Relaxed structures: BiSbSeTe2

One point defect at a time was put into BiSbSeTe2: Te vacancy (site 3 of 4); Te vacancy (site 4 of 4); Sb-on-Bi antisite (next to 2 Se and 4 Te). The perfect cell has 30 atoms. Its lattice was held, and the atoms relaxed.

BiSbSeTe2 (P1), relaxed in PBEsol (VASP):
30
Lattice="4.243 1.008 -7.2725 -2.1215 9.9795 -0.0056 8.486 -1.008 7.2725" pbc="T T T"
Te 4.243 1.035 -7.241
Bi 2.122 8.596 -5.105
Te 4.246 4.378 -4.316
Te 2.12 0.61 -3.645
Te 6.363 0.61 -3.645
Se 2.12 6.803 -2.895
Se 6.363 6.803 -2.895
Sb 4.247 2.294 -2.107
Sb 8.49 2.294 -2.107
Bi -0.002 8.197 -1.528
Bi 4.241 8.197 -1.528
Bi 8.484 8.197 -1.528
Se 2.121 3.599 -0.749
Se 6.364 3.599 -0.749
Se 10.607 3.599 -0.749
Te 4.243 0.027 0.031
Te 8.486 0.027 0.031
Te -0.004 6.032 0.657
Te 4.239 6.032 0.657
Te 8.482 6.032 0.657
Sb 2.122 1.903 1.453
Sb 6.365 1.903 1.453
Sb 10.608 1.903 1.453
Bi 2.122 7.588 2.168
Bi 6.365 7.588 2.168
Te 4.246 3.37 2.957
Te 8.489 3.37 2.957
Te 6.363 -0.398 3.627
Se 6.363 5.795 4.377
Sb 8.49 1.286 5.165

A neutral Te vacancy (site 3 of 4) in BiSbSeTe2 (P1), 30-atom cell, relaxed in PBEsol (VASP):
29
Lattice="4.243 1.008 -7.2725 -2.1215 9.9795 -0.0056 8.486 -1.008 7.2725" pbc="T T T"
Bi 2.14 8.595 -5.119
Te 2.147 0.586 -3.66
Te 6.362 0.625 -3.671
Se 2.178 6.822 -2.908
Se 6.309 6.828 -2.856
Sb 8.479 2.316 -2.13
Sb 4.246 2.163 -1.992
Bi 0.02 8.114 -1.588
Bi 8.478 8.176 -1.539
Bi 4.226 8.312 -1.447
Se 10.646 3.581 -0.761
Se 2.102 3.548 -0.717
Se 6.35 3.564 -0.727
Te -2.094 9.975 -0.033
Te 4.157 0.125 0.071
Te 8.546 0.082 0.063
Te 8.483 6.033 0.642
Te 4.239 6.058 0.644
Te 0.014 6.004 0.681
Sb 10.84 1.912 1.388
Sb 6.379 1.931 1.498
Sb 1.809 1.987 1.494
Bi 2.112 7.521 2.219
Bi 6.376 7.594 2.169
Te 4.133 3.36 2.921
Te 8.594 3.352 2.907
Te 6.355 -0.396 3.612
Se 6.362 5.766 4.348
Sb 8.516 1.301 5.099

A neutral Te vacancy (site 4 of 4) in BiSbSeTe2 (P1), 30-atom cell, relaxed in PBEsol (VASP):
29
Lattice="4.243 1.008 -7.2725 -2.1215 9.9795 -0.0056 8.486 -1.008 7.2725" pbc="T T T"
Bi 2.073 8.578 -5.157
Te 4.205 4.444 -4.359
Te 6.253 0.626 -3.63
Se 2.148 6.766 -2.908
Se 6.337 6.884 -2.942
Sb 3.853 2.355 -2.231
Sb 8.49 2.288 -2.002
Bi -0.02 8.159 -1.544
Bi 4.234 8.191 -1.53
Bi 8.476 8.201 -1.508
Se 6.37 3.531 -0.724
Se 10.575 3.501 -0.708
Se 2.101 3.719 -0.719
Te 4.197 0.097 -0.032
Te -2.093 9.972 -0.009
Te 6.347 9.965 0.057
Te 8.471 5.924 0.647
Te -0.008 6.139 0.657
Te 4.222 6.091 0.72
Sb 6.363 1.903 1.433
Sb 10.604 1.965 1.424
Sb 2.114 1.817 1.562
Bi 6.372 7.493 2.182
Bi 2.152 7.851 2.257
Te 4.231 3.327 3.001
Te 8.541 3.349 2.99
Te 6.453 -0.443 3.684
Se 6.34 5.727 4.397
Sb 9.105 1.181 4.923

A neutral Sb-on-Bi antisite (next to 2 Se and 4 Te) in BiSbSeTe2 (P1), 30-atom cell, relaxed in PBEsol (VASP):
30
Lattice="4.243 1.008 -7.2725 -2.1215 9.9795 -0.0056 8.486 -1.008 7.2725" pbc="T T T"
Te 4.243 1.009 -7.249
Bi 2.139 8.601 -5.094
Te 4.247 4.348 -4.328
Te 2.12 0.607 -3.644
Te 6.367 0.588 -3.619
Se 6.28 6.834 -2.857
Se 2.207 6.825 -2.849
Sb 4.24 2.298 -2.111
Sb 8.494 2.302 -2.104
Bi 0.011 8.19 -1.526
Sb 4.243 8.197 -1.531
Bi 8.465 8.197 -1.527
Se 2.118 3.581 -0.744
Se 6.365 3.605 -0.746
Se 10.609 3.598 -0.747
Te 4.265 0.008 0.02
Te 8.462 0.027 0.012
Te 4.234 6.079 0.598
Te -0.001 6.034 0.661
Te 8.489 6.037 0.667
Sb 10.595 1.878 1.442
Sb 2.138 1.852 1.46
Sb 6.362 1.917 1.452
Bi 2.11 7.614 2.165
Bi 6.363 7.595 2.158
Te 4.232 3.384 2.941
Te 8.503 3.371 2.964
Te 6.362 -0.397 3.627
Se 6.356 5.802 4.367
Sb 8.495 1.288 5.166
